Ac4Cu3AgO4SeS3 (Cm)

This crystal was modelled from AcCuOS (P4/nmm) by replacing 25% of the S by Se in an ordered pattern, then replacing 25% of the Cu by Ag in an ordered pattern.

How was it computed?
The geometry is from HSE06 (VASP, 520 eV cutoff) under symmetry constraints. Values from r2SCAN (VASP) follow a separate relaxation.

Computing times, on virtual CPUs of a shared Intel Xeon server
Method | k-points | One run
HSE06 (VASP) | 2×2×2 | 9.5 min on 16 CPUs
r2SCAN (VASP) | 5×5×5 | 8.2 min on 16 CPUs
mBJ (VASP) | 5×5×5 | 58 min on 6 CPUs
One run is the wall time to compute the 16-atom cell from scratch, at fixed geometry with those k-points, plus any analysis of its bands, orbitals and charges, which differs between methods. Semilocal runs correct the energies, forces and stresses of HSE06 (VASP) for a coarse k-mesh, and a single run's time leaves them out.

Spin-orbit coupling is left out of the properties listed below, though the crystal holds Ac. The formation energy's elemental references include the S8 molecule. The HSE06 k-mesh is coarse, which can put its gap about 0.1 eV off.

Where are the atoms?
data_Ac4Cu3AgO4SeS3
_symmetry_space_group_name_H-M 'Cm'
_symmetry_Int_Tables_number 8
_cell_length_a 8.273
_cell_length_b 8.279
_cell_length_c 9.786
_cell_angle_alpha 90
_cell_angle_beta 114.73
_cell_angle_gamma 90
loop_
_atom_site_label
_atom_site_fract_x
_atom_site_fract_y
_atom_site_fract_z
O1 0.2472 0 0.496
O2 0.7496 0 0.4994
O3 0.4983 0.2503 0.4976
Se1 0.658 0 0.8385
S1 0.1813 0 0.8377
S2 0.0825 0.2629 0.161
Ag1 0.007 0 0.0044
Cu1 0.49 0 0.0059
Cu2 0.2563 0.2406 0.0052
Ac1 0.4274 0 0.352
Ac2 0.924 0 0.3498
Ac3 0.3206 0.2491 0.6444

What is known of its stability?
At 0 K, the machine-learned potential MACE-MPA-0 finds a vibration that is very soft or unstable. Its HSE06 energy of mixing from Ac4Cu4O4SeS3 and Ac4Ag4O4SeS3 in the I4mm structure is +9 meV/atom.

What does the calculation predict?
Property | Method and value
Band gap (eV) | HSE06 gives 2.46, r2SCAN gives 1.74
Formation energy (eV/atom) | HSE06 gives −2.181, r2SCAN gives −2.242
Volume per atom (Å³) | HSE06 gives 19.02, r2SCAN gives 19.01
Harmonic-mean electron mass (m_e) | r2SCAN gives 0.283

In HSE06 the gap is direct in this ordered cell; the valence edge is mainly Cu d and S p.